Crystal record: Zr2CoP2 (P63/mmc)

The starting structure is that of Zr2NiP2 (P63/mmc), with Ni replaced by Co.

Method
VASP relaxed the atoms and the lattice in PBE, with PBE PAW potentials (P, Co, Zr_sv), a 520 eV cutoff, Gaussian smearing of 0.1 eV and 8×8×2 k-points along the computed cell's own vectors. The spins are collinear and spin–orbit coupling is left out, so no moment has an orbital part. An atom's moment is the part within a sphere round it, so the atoms' moments needn't add up to the cell's. In a test, a search of spin orders like the one below ended with antiparallel spins for three in four known antiferromagnets, and with parallel ones for seven in eight ferromagnets.

Computing times, on virtual CPUs of a shared server
Method | k-points | Work | Runs | Total CPU time
PBE (VASP) | 8×8×2 | 1 cell of 10 atoms, relaxed | 7 | 4.1 h
A total includes any relaxation, mostly from another method's geometry, and further runs for band edges, spin states, other properties or references, whose cells and meshes can differ.

A machine-learned potential finds that the relaxed structure, once disturbed, distorts and gains about 45 meV per atom or more. The PBE formation energy is against the pure elements, each relaxed by the same method, and has no fitted corrections. In a test on known compounds, such values lay typically 0.05 eV per atom from measured enthalpies, and over 0.18 in one case of ten. It doesn't show whether the crystal is stable against other compounds.

Structure
The crystal is hexagonal, P63/mmc (No. 194), with a = 3.806 Å, c = 12.834 Å. These and the sites are of the conventional cell, and the computed one has 10 atoms.

Element | Site | Position | Spin moment in PBE (μB)
P | 2a | 0, 0, 0 | 0.00
P | 2d | 2/3, 1/3, 1/4 | 0.00
Co | 2b | 0, 0, 1/4 | 0.00
Zr | 4f | 1/3, 2/3, 0.1133 | 0.00

Results
Net spin moment of the 10-atom cell: PBE gives 0.00 μB
Formation energy: PBE gives −1.232 eV/atom
Volume: PBE gives 16.10 Å³ per atom

In PBE the state given has no atom with a moment of 0.1 μB or more, and no gap or one of under 0.1 eV. Its spins started with sizes of 2.5 μB on Co. The crystal was first relaxed from a start with parallel spins, and two other patterns of signs were then tried at that geometry. The first state is the one given. The nearest other had no atom with a moment of 0.1 μB or more, with a net moment of 0.00 μB for this cell, and lay within 1 meV per atom of Co of it, above or below. So small a difference leaves the true order open. The relaxation kept the symmetry of the atoms and their starting spins. Any distortions of under 0.02 Å were then averaged out.